Relaxed structures: AgGaTe2

The amount of Hg in AgGaTe2 was varied, by putting it in place of one Ga atom in cells of 32 and 16 atoms. In each cell the atoms and the lattice relaxed.

AgGaTe2 (I-42d), relaxed in rev-vdW-DF2 (CP2K):
{"group": "I-42d", "cell": {"a": 6.427, "c": 12.304}, "sites": [["Ag", "4a", 0, 0, 0], ["Ga", "4b", 0, 0, 0.5], ["Te", "8d", 0.2338, 0.25, 0.625]]}

Hg substituting for Ga in AgGaTe2 (I-42d), 12.5% Hg, relaxed in r2SCAN (VASP):
{"group": "I-4", "cell": {"a": 8.949, "c": 24.726}, "sites": [["Ag", "4e", 0, 0, 0.2508], ["Ag", "4f", 0, 0.5, 0.5055], ["Ag", "8g", 0.2456, 0.7457, 0.1232], ["Ga", "2a", 0, 0, 0], ["Ga", "2b", 0, 0, 0.5], ["Ga", "2c", 0, 0.5, 0.25], ["Ga", "8g", 0.2432, 0.75, 0.3758], ["Hg", "2d", 0, 0.5, 0.75], ["Te", "8g", 0.0071, 0.247, 0.6826], ["Te", "8g", 0.0083, 0.7532, 0.4409], ["Te", "8g", 0.0099, 0.2587, 0.1878], ["Te", "8g", 0.0104, 0.7628, 0.9358]]}

Hg substituting for Ga in AgGaTe2 (I-42d), 12.5% Hg, relaxed in PBEsol (GPAW):
{"group": "I-4", "cell": {"a": 8.822, "c": 24.668}, "sites": [["Ag", "4e", 0, 0, 0.2505], ["Ag", "4f", 0, 0.5, 0.5052], ["Ag", "8g", 0.2448, 0.2547, 0.3768], ["Ga", "2a", 0, 0, 0], ["Ga", "2b", 0, 0, 0.5], ["Ga", "2c", 0, 0.5, 0.25], ["Ga", "8g", 0.2442, 0.7505, 0.3755], ["Hg", "2d", 0, 0.5, 0.75], ["Te", "8g", 0.0035, 0.2455, 0.6832], ["Te", "8g", 0.0064, 0.7504, 0.4407], ["Te", "8g", 0.0068, 0.7597, 0.9357], ["Te", "8g", 0.0068, 0.2556, 0.1878]]}

Hg substituting for Ga in AgGaTe2 (I-42d), 25% Hg, relaxed in r2SCAN (VASP):
16
Lattice="-3.1756 3.1922 6.1947 3.1756 -3.1922 6.1947 6.3208 6.3541 0" pbc="T T T"
Te 1.605 1.68 1.439
Te 4.634 4.761 1.598
Ag -0.008 3.185 3.104
Ga 3.153 6.362 3.13
Te 4.801 1.579 4.697
Te 7.856 4.76 4.697
Te 1.547 4.905 4.672
Te 4.758 7.818 4.672
Ga 6.306 0.051 6.187
Ag 3.173 3.222 6.199
Ga 6.351 6.287 6.187
Ag 3.133 9.502 6.199
Te 1.555 1.497 7.634
Te 4.848 4.771 7.792
Hg -0.008 3.185 9.234
Ag 3.153 6.362 9.284

Hg substituting for Ga in AgGaTe2 (I-42d), 25% Hg, relaxed in PBEsol (GPAW):
16
Lattice="-3.1298 3.1452 6.1818 3.1298 -3.1452 6.1818 6.2256 6.2567 0" pbc="T T T"
Te 1.546 1.635 1.45
Te 4.594 4.678 1.59
Ag -0.008 3.137 3.098
Ga 3.104 6.265 3.116
Te 4.719 1.578 4.684
Te 7.749 4.662 4.684
Te 1.524 4.789 4.658
Te 4.684 7.741 4.658
Ga 6.206 0.034 6.173
Ag 3.132 3.183 6.186
Ga 6.262 6.205 6.173
Ag 3.077 9.347 6.186
Te 1.567 1.494 7.631
Te 4.744 4.707 7.771
Hg -0.008 3.137 9.221
Ag 3.104 6.265 9.267
